Relaxed structures: Ce2NOCl

The N and O atoms of Ce2NOCl were arranged in different patterns on the sites that they share. All patterns used one cell of 20 atoms with 8 of these sites, and the atoms and the lattice relaxed.

Ce2NOCl (P3m1), P3m1 order with 100% unlike pairs, spin-polarized, relaxed in PBEsol:
{"group": "P3m1", "cell": {"a": 3.924, "c": 6.987}, "sites": [["Ce", "1a", 0, 0, 0.0018], ["Ce", "1c", "2/3", "1/3", 0.6049], ["Cl", "1b", "1/3", "2/3", 0.3047], ["N", "1c", "2/3", "1/3", 0.9266], ["O", "1a", 0, 0, 0.662]]}

Ce2NOCl (P2/m), spin-polarized, relaxed in PBEsol:
{"group": "P2/m", "cell": {"a": 6.796, "b": 3.922, "c": 6.987, "beta": 90.06}, "sites": [["Ce", "2m", 0.1712, 0, 0.298], ["Ce", "2n", 0.3373, 0.5, 0.6957], ["Cl", "1b", 0, 0.5, 0], ["Cl", "1d", 0.5, 0, 0], ["N", "2n", 0.3324, 0.5, 0.3704], ["O", "2m", 0.1655, 0, 0.6337]]}

Ce2NOCl (P3m1), P3m1 order with 50% unlike pairs, spin-polarized, relaxed in PBEsol:
{"group": "P3m1", "cell": {"a": 7.847, "c": 6.992}, "sites": [["Ce", "1a", 0, 0, 0.6026], ["Ce", "1c", "2/3", "1/3", 0.0015], ["Ce", "3d", 0.169, 0.3381, 0.0065], ["Ce", "3d", 0.5022, 0.0043, 0.6093], ["Cl", "1b", "1/3", "2/3", 0.3058], ["Cl", "3d", 0.3284, 0.1642, 0.3074], ["N", "1c", "2/3", "1/3", 0.6731], ["N", "3d", 0.0053, 0.5027, 0.9329], ["O", "1a", 0, 0, 0.9348], ["O", "3d", 0.1638, 0.3275, 0.6695]]}

Ce2NOCl (P21/m), spin-polarized, relaxed in PBEsol:
{"group": "P2_1/m", "cell": {"a": 6.798, "b": 3.922, "c": 6.994, "beta": 90.02}, "sites": [["Ce", "2e", 0.0885, 0.25, 0.702], ["Ce", "2e", 0.4204, 0.25, 0.3041], ["Cl", "2e", 0.2451, 0.75, 0.9992], ["N", "2e", 0.4115, 0.25, 0.6298], ["O", "2e", 0.0769, 0.25, 0.3675]]}
